Relaxed structures: Cu6InSn

In Cu6InSn, one Cu atom in 18 (site 2 of 2) was replaced by Ni or Zn. All runs used one cell of 24 atoms, in which the atoms and the lattice relaxed.

Ni substituting for Cu (site 2 of 2) in Cu6InSn (P-6m2), 1 in 18, relaxed in r2SCAN:
24
Lattice="2.7561 -4.7231 -4.2933 -5.4684 0.0253 -4.2933 2.7161 4.7044 -4.2981" pbc="T T T"
Cu -1.276 -2.387 -8.59
Cu 1.264 -2.411 -8.599
In -0.001 0.007 -8.59
Cu 2.725 0.12 -8.58
Cu -1.445 2.333 -8.581
Cu 1.434 2.307 -8.589
Cu -1.246 -3.868 -6.458
Sn 2.724 -1.631 -6.47
Cu -1.45 0.865 -6.453
Cu 2.732 3.024 -6.454
Cu -2.739 3.089 -6.453
Ni 1.349 -3.909 -6.441
Cu 0.015 -1.683 -6.424
Sn -2.722 -1.559 -6.441
Cu 1.429 0.811 -6.433
Cu 3.999 0.807 -6.433
Cu -4.004 0.854 -6.432
Sn 0.023 3.188 -6.416
In 2.732 -4.71 -4.316
Cu 1.287 -2.399 -4.295
In -0.022 0.017 -4.272
Cu -2.746 0.112 -4.293
Cu 2.731 0.068 -4.305
Cu 1.477 2.285 -4.296

Ni substituting for Cu (site 2 of 2) in Cu6InSn (P-6m2), 1 in 18, relaxed in PBEsol:
24
Lattice="2.7382 -4.6985 -4.2738 -5.4381 0.0221 -4.2738 2.7041 4.6837 -4.2792" pbc="T T T"
Cu -1.269 -2.375 -8.551
Cu 1.263 -2.395 -8.56
In -0.002 0.007 -8.551
Cu 1.428 2.296 -8.552
Cu 2.711 0.113 -8.543
Cu -1.435 2.322 -8.544
Cu -1.246 -3.851 -6.427
Ni 1.338 -3.889 -6.412
Cu 0.014 -1.67 -6.397
Sn -2.708 -1.552 -6.412
Sn 2.709 -1.619 -6.437
Cu -3.986 0.846 -6.404
Cu 1.42 0.808 -6.405
Cu 3.982 0.805 -6.406
Cu -1.439 0.858 -6.423
Cu 2.718 3.016 -6.425
Cu -2.722 3.075 -6.424
Sn 0.024 3.171 -6.392
In 2.716 -4.686 -4.295
Cu 1.28 -2.387 -4.275
In -0.021 0.016 -4.254
Cu -2.729 0.11 -4.274
Cu 2.716 0.069 -4.285
Cu 1.464 2.279 -4.277

Ni substituting for Cu (site 2 of 2) in Cu6InSn (P-6m2), 1 in 18, relaxed in HSE06:
24
Lattice="2.7823 -4.7499 -4.3634 -5.5047 0.0346 -4.3634 2.7295 4.7276 -4.3725" pbc="T T T"
Cu -1.295 -2.383 -8.734
Cu 1.287 -2.411 -8.749
In 0 0.011 -8.733
Cu 2.741 0.107 -8.716
Cu 1.425 2.329 -8.732
Cu -1.442 2.363 -8.722
Cu -1.258 -3.889 -6.567
Sn 2.737 -1.662 -6.581
Cu -1.436 0.877 -6.563
Cu 2.756 3.036 -6.564
Cu -2.758 3.139 -6.567
Ni 1.391 -3.944 -6.547
Cu 0.019 -1.677 -6.527
Sn -2.733 -1.563 -6.547
Cu 1.417 0.801 -6.535
Cu 4.037 0.787 -6.539
Cu -4.025 0.862 -6.539
Sn 0.035 3.227 -6.521
In 2.75 -4.731 -4.402
Cu 1.308 -2.401 -4.364
Cu 2.747 0.049 -4.38
Cu -2.768 0.106 -4.366
Cu 1.467 2.308 -4.369
In -0.03 0.023 -4.327

Zn substituting for Cu (site 2 of 2) in Cu6InSn (P-6m2), 1 in 18, relaxed in r2SCAN:
24
Lattice="2.6985 -4.7687 -4.2894 -5.4791 -0.0474 -4.2894 2.7798 4.8147 -4.2883" pbc="T T T"
Cu -1.303 -2.472 -8.575
In 0.015 -0.01 -8.578
Cu -2.724 0.1 -8.569
Cu 2.757 0.125 -8.587
Cu -1.449 2.307 -8.587
In -2.667 4.741 -8.548
Cu -1.343 -3.95 -6.424
Zn 1.195 -3.901 -6.434
Cu -0.032 -1.678 -6.444
Sn -2.768 -1.613 -6.434
Sn 2.746 -1.51 -6.424
Cu -4.033 0.82 -6.433
Cu -1.461 0.813 -6.431
Cu 1.492 0.892 -6.443
Cu 4.043 0.904 -6.435
Cu -2.726 3.029 -6.424
Sn -0.019 3.144 -6.442
Cu 2.752 3.128 -6.433
Cu -1.291 -2.453 -4.292
Cu 1.278 -2.447 -4.292
In 0.039 -0.015 -4.319
Cu -2.721 0.069 -4.287
Cu -1.429 2.317 -4.279
Cu 1.463 2.365 -4.289

Zn substituting for Cu (site 2 of 2) in Cu6InSn (P-6m2), 1 in 18, relaxed in PBEsol:
24
Lattice="2.6937 -4.7465 -4.2657 -5.4574 -0.0404 -4.2657 2.7625 4.7848 -4.2642" pbc="T T T"
Cu -1.296 -2.457 -8.528
In 0.011 -0.008 -8.53
Cu -2.716 0.1 -8.521
Cu 2.742 0.117 -8.539
Cu -1.446 2.299 -8.54
In -2.666 4.719 -8.503
Cu -1.337 -3.931 -6.389
Zn 1.193 -3.881 -6.398
Cu -0.028 -1.664 -6.408
Sn -2.752 -1.603 -6.398
Sn 2.74 -1.509 -6.388
Cu -4.016 0.818 -6.398
Cu -1.453 0.81 -6.395
Cu 1.481 0.879 -6.407
Cu 4.028 0.891 -6.4
Cu -2.716 3.022 -6.388
Sn -0.019 3.126 -6.408
Cu 2.739 3.107 -6.397
Cu -1.284 -2.437 -4.269
Cu 1.277 -2.433 -4.267
In 0.036 -0.013 -4.292
Cu -2.713 0.07 -4.264
Cu -1.425 2.31 -4.256
Cu 1.453 2.35 -4.265

Zn substituting for Cu (site 2 of 2) in Cu6InSn (P-6m2), 1 in 18, relaxed in HSE06:
24
Lattice="2.7143 -4.8058 -4.3567 -5.5191 -0.0522 -4.3567 2.8032 4.8553 -4.3547" pbc="T T T"
Cu -1.325 -2.485 -8.708
In 0.016 -0.011 -8.712
Cu -2.741 0.075 -8.702
Cu 2.777 0.107 -8.723
Cu -1.438 2.333 -8.722
In -2.682 4.776 -8.682
Cu -1.372 -3.991 -6.526
Zn 1.202 -3.933 -6.535
Cu -0.035 -1.675 -6.543
Sn -2.793 -1.627 -6.535
Sn 2.768 -1.517 -6.527
Cu -4.078 0.819 -6.534
Cu -1.465 0.811 -6.533
Cu 1.489 0.889 -6.543
Cu 4.082 0.912 -6.535
Cu -2.742 3.068 -6.525
Sn -0.019 3.163 -6.541
Cu 2.768 3.171 -6.534
Cu -1.316 -2.469 -4.362
Cu 1.301 -2.458 -4.359
Cu -2.74 0.049 -4.353
In 0.04 -0.016 -4.385
Cu 1.471 2.387 -4.355
Cu -1.42 2.344 -4.345
